Tetragonal Pt2CdCu from first principles

This crystal was modelled from Pt2AuCu (P4mm) by replacing Au by Cd.

Method
The geometry is from r2SCAN (our DFT code, 500 eV cutoff) under symmetry constraints. Values from PBEsol (our DFT code) follow a separate relaxation.

Computing times, on virtual CPUs of a shared AMD EPYC server
Method | k-points | One run
r2SCAN (our DFT code) | 14×14×5 | 57 s on 1 CPU
PBEsol (our DFT code) | 14×14×5 | 39 s on 1 CPU
r2SCAN-L (VASP) | 14×14×5 | not given
r2SCAN+rVV10 (VASP) | 14×14×5 | not given
HSE06 (our DFT code) | 11×11×4 | 50 s on 4 CPUs
One run is the wall time to compute the 4-atom cell from scratch, at fixed geometry with those k-points, plus any analysis of its bands, orbitals and charges, which differs between methods.

The plasma energy is the unscreened one, from the bands' slopes on the Fermi surface, which was sampled on a fine grid of its own, and not on the k-mesh. It is not the plasmon's energy, which is shifted by transitions between bands. Among metals that have been measured, Drude fits to optical data mostly come within 10% of such values for simple and noble metals. They are up to about 40% lower for transition metals and their compounds, and lower still for strongly correlated ones. The mean over directions is a root mean square. Spin-orbit coupling can matter with Pt: in tests on metals with 5d elements, it lowered the plasma energy by 5% typically and 17% at most. The resistivity is only the part that phonons cause in a perfect, ordered crystal, by the Boltzmann equation with harmonic phonons and no thermal expansion. In tests, half of 74 compounds measured 1.1 to 2 times r2SCAN's value, or 1.2 to 2.1 times PBEsol's, in part from their defects. A quarter measured more, carbides often several times as much, and a few about a third less than was computed. Spin-orbit coupling is left out, and can matter with Pt: in tests with Ta, W, Re, Ir and Pt, leaving it out put the resistivity 4 to 36% low. The mean over directions is the inverse of the mean conductivity, and is near a polycrystal's value.

Structure
data_Pt2CdCu
_symmetry_space_group_name_H-M 'P4mm'
_symmetry_Int_Tables_number 99
_cell_length_a 2.836
_cell_length_b 2.836
_cell_length_c 7.583
_cell_angle_alpha 90
_cell_angle_beta 90
_cell_angle_gamma 90
loop_
_atom_site_label
_atom_site_fract_x
_atom_site_fract_y
_atom_site_fract_z
Cu1 0 0 0.4794
Pt1 0 0 0.9979
Pt2 0.5 0.5 0.2597
Cd1 0.5 0.5 0.7318

Properties
Formation energy (eV/atom): r2SCAN gives −0.130, PBEsol gives −0.103
Volume per atom (Å³): r2SCAN gives 15.25, PBEsol gives 14.96
Resistivity from phonons at 300 K (mean over directions), in μΩ cm: r2SCAN gives 6.47, PBEsol gives 6.24
Drude plasma energy (mean over directions), in eV: r2SCAN gives 6.63, PBEsol gives 6.47

It has no band gap in r2SCAN, and the states at the Fermi level are mainly Pt d. It has none in HSE06 either.

Stability
At 0 K, r2SCAN finds no imaginary vibration in a supercell of 200 atoms.